Relaxed structures: BaSnF6

In BaSnF6, every Sn atom was replaced by Ti, W or Pt. Each began in the structure of BaSnF6, and the atoms and the lattice relaxed within its symmetry.

BaSnF6 (R-3), relaxed in PBE (GPAW):
{"group": "R-3", "cell": {"a": 6.34, "c": 15.972}, "sites": [["Ba", "3a", 0, 0, 0], ["F", "18f", 0.0473, 0.591, 0.2388], ["Sn", "3b", 0, 0, 0.5]]}

BaTiF6 (R-3), relaxed in SCAN (VASP) (doubtful: it relaxed to a cell whose proportions differ from the given one's by over 8%):
{"group": "R-3", "cell": {"a": 5.368, "c": 15.216}, "sites": [["Ba", "3a", 0, 0, 0], ["F", "18f", 0.0229, 0.6006, 0.0947], ["Ti", "3b", 0, 0, 0.5]]}

BaWF6 (started in Fm-3m), relaxed in SCAN (VASP):
{"group": "R-3m", "cell": {"a": 6.414, "c": 15.731}, "sites": [["Ba", "3a", 0, 0, 0], ["F", "18h", 0.0453, 0.5226, 0.2387], ["W", "3b", 0, 0, 0.5]]}

BaPtF6 (R-3), relaxed in SCAN (VASP):
{"group": "R-3", "cell": {"a": 5.35, "c": 15.364}, "sites": [["Ba", "3a", 0, 0, 0], ["F", "18f", 0.0098, 0.428, 0.091], ["Pt", "3b", 0, 0, 0.5]]}

BaTiF6 (R-3), held on the lattice of BaSnF6, relaxed in PBE (GPAW):
{"group": "R-3", "cell": {"a": 6.333, "c": 15.973}, "sites": [["Ba", "3a", 0, 0, 0], ["F", "18f", 0.0518, 0.5225, 0.2354], ["Ti", "3b", 0, 0, 0.5]]}

BaTiF6 (R-3), held on the lattice of BaSnF6, relaxed in SCAN (VASP):
{"group": "R-3", "cell": {"a": 6.232, "c": 15.791}, "sites": [["Ba", "3a", 0, 0, 0], ["F", "18f", 0.0501, 0.5208, 0.2355], ["Ti", "3b", 0, 0, 0.5]]}
